Relaxed structures: MgSnN2

One point defect at a time was put into MgSnN2: N vacancy (next to 2 Mg and 3 Sn); Sn vacancy. The perfect cell has 32 atoms. Its lattice was held, and the atoms relaxed.

A neutral N vacancy (next to 2 Mg and 3 Sn) in MgSnN2 (P-6m2), 32-atom cell, relaxed in PBE (VASP):
{"group": "P-6m2", "cell": {"a": 7.474, "c": 8.8}, "sites": [["Mg", "2g", 0, 0, 0.2595], ["Mg", "6n", 0.0017, 0.5008, 0.2481], ["N", "1b", 0, 0, 0.5], ["N", "2h", "1/3", "2/3", 0.2508], ["N", "3j", 0.5014, 0.0028, 0], ["N", "3k", 0.5008, 0.0016, 0.5], ["N", "6n", 0.3286, 0.1643, 0.2504], ["Sn", "1c", "1/3", "2/3", 0], ["Sn", "1d", "1/3", "2/3", 0.5], ["Sn", "3j", 0.3259, 0.1629, 0], ["Sn", "3k", 0.3336, 0.1668, 0.5]]}

A neutral Sn vacancy in MgSnN2 (P-6m2), 32-atom cell, relaxed in PBE (VASP):
{"group": "P-6m2", "cell": {"a": 7.474, "c": 8.8}, "sites": [["Mg", "2i", "2/3", "1/3", 0.2489], ["Mg", "6n", 0.1593, 0.3187, 0.2393], ["N", "1e", "2/3", "1/3", 0], ["N", "1f", "2/3", "1/3", 0.5], ["N", "2g", 0, 0, 0.2675], ["N", "3j", 0.1726, 0.3452, 0], ["N", "3k", 0.1697, 0.3394, 0.5], ["N", "6n", 0.501, 0.0019, 0.2529], ["Sn", "1b", 0, 0, 0.5], ["Sn", "3j", 0.0079, 0.5039, 0], ["Sn", "3k", 0.0031, 0.5015, 0.5]]}
